Relaxed structures: MoGeC2

In MoGeC2 at 6 GPa, every Mo atom was replaced by Ti, Zr or Nb. Each began in the structure of MoGeC2, and the atoms and the lattice relaxed at 6 GPa within its symmetry.

TiGeC2 (P63mc), at 6 GPa, relaxed in PBE:
{"group": "P6_3mc", "cell": {"a": 3.252, "c": 10.819}, "sites": [["C", "2a", 0, 0, 0.0034], ["C", "2b", "1/3", "2/3", 0.2473], ["Ge", "2a", 0, 0, 0.1883], ["Ti", "2b", "1/3", "2/3", 0.437]]}

ZrGeC2 (P63mc), at 6 GPa, relaxed in PBE:
{"group": "P6_3mc", "cell": {"a": 3.364, "c": 11.38}, "sites": [["C", "2a", 0, 0, 0.0117], ["C", "2b", "1/3", "2/3", 0.2413], ["Ge", "2a", 0, 0, 0.1869], ["Zr", "2b", "1/3", "2/3", 0.4361]]}

NbGeC2 (P63mc), at 6 GPa, relaxed in PBE:
{"group": "P6_3mc", "cell": {"a": 3.264, "c": 11.27}, "sites": [["C", "2a", 0, 0, 0.0072], ["C", "2b", "1/3", "2/3", 0.2453], ["Ge", "2a", 0, 0, 0.1891], ["Nb", "2b", "1/3", "2/3", 0.4344]]}
